Relaxed structures: GaAl3N4

In GaAl3N4, every Ga atom was replaced by Sc, Y or In. Each began in the structure of GaAl3N4, and the atoms and the lattice relaxed within its symmetry.

YAl3N4 (Pm), relaxed in PBE (VASP):
{"group": "Pm", "cell": {"a": 5.191, "b": 3.283, "c": 5.802, "beta": 90.89}, "sites": [["Al", "1a", 0.4989, 0, 0.8225], ["Al", "1b", 0.0077, 0.5, 0.6647], ["Al", "1b", 0.4947, 0.5, 0.3462], ["N", "1a", 0.1332, 0, 0.7969], ["N", "1a", 0.5661, 0, 0.1652], ["N", "1b", 0.1373, 0.5, 0.3713], ["N", "1b", 0.6311, 0.5, 0.6704], ["Y", "1a", 0.011, 0, 0.1628]]}

InAl3N4 (Pm), held on the lattice of GaAl3N4, relaxed in PBE (VASP):
{"group": "Pm", "cell": {"a": 5.082, "b": 3.15, "c": 5.454, "beta": 90.04}, "sites": [["Al", "1a", 0.5005, 0, 0.8257], ["Al", "1b", 0.0016, 0.5, 0.6684], ["Al", "1b", 0.4983, 0.5, 0.3412], ["In", "1a", 0.997, 0, 0.1632], ["N", "1a", 0.1325, 0, 0.8033], ["N", "1a", 0.5805, 0, 0.1649], ["N", "1b", 0.1398, 0.5, 0.364], ["N", "1b", 0.63, 0.5, 0.6694]]}
